Relaxed structures: TiW7

In TiW7, every W atom was replaced by Nb or Ta. Each began in the structure of TiW7, and the atoms and the lattice relaxed within its symmetry.

TiNb7 (P4/mmm), relaxed in PBEsol (Quantum ESPRESSO):
{"group": "P4/mmm", "cell": {"a": 4.609, "c": 6.525}, "sites": [["Nb", "1b", 0, 0, 0.5], ["Nb", "1c", 0.5, 0.5, 0], ["Nb", "1d", 0.5, 0.5, 0.5], ["Nb", "4i", 0, 0.5, 0.2515], ["Ti", "1a", 0, 0, 0]]}

TiTa7 (P4/mmm), relaxed in r2SCAN (VASP):
{"group": "P4/mmm", "cell": {"a": 4.676, "c": 6.571}, "sites": [["Ta", "1b", 0, 0, 0.5], ["Ta", "1c", 0.5, 0.5, 0], ["Ta", "1d", 0.5, 0.5, 0.5], ["Ta", "4i", 0, 0.5, 0.2512], ["Ti", "1a", 0, 0, 0]]}

TiTa7 (P4/mmm), relaxed in PBEsol (Quantum ESPRESSO):
{"group": "P4/mmm", "cell": {"a": 4.631, "c": 6.519}, "sites": [["Ta", "1b", 0, 0, 0.5], ["Ta", "1c", 0.5, 0.5, 0], ["Ta", "1d", 0.5, 0.5, 0.5], ["Ta", "4i", 0, 0.5, 0.2504], ["Ti", "1a", 0, 0, 0]]}

TiTa7 (P4/mmm), held on the lattice of TiW7, relaxed in r2SCAN (VASP):
{"group": "P4/mmm", "cell": {"a": 4.481, "c": 6.328}, "sites": [["Ta", "1b", 0, 0, 0.5], ["Ta", "1c", 0.5, 0.5, 0], ["Ta", "1d", 0.5, 0.5, 0.5], ["Ta", "4i", 0, 0.5, 0.249], ["Ti", "1a", 0, 0, 0]]}

TiTa7 (P4/mmm), held on the lattice of TiW7, relaxed in PBEsol (Quantum ESPRESSO):
{"group": "P4/mmm", "cell": {"a": 4.451, "c": 6.286}, "sites": [["Ta", "1b", 0, 0, 0.5], ["Ta", "1c", 0.5, 0.5, 0], ["Ta", "1d", 0.5, 0.5, 0.5], ["Ta", "4i", 0, 0.5, 0.2485], ["Ti", "1a", 0, 0, 0]]}
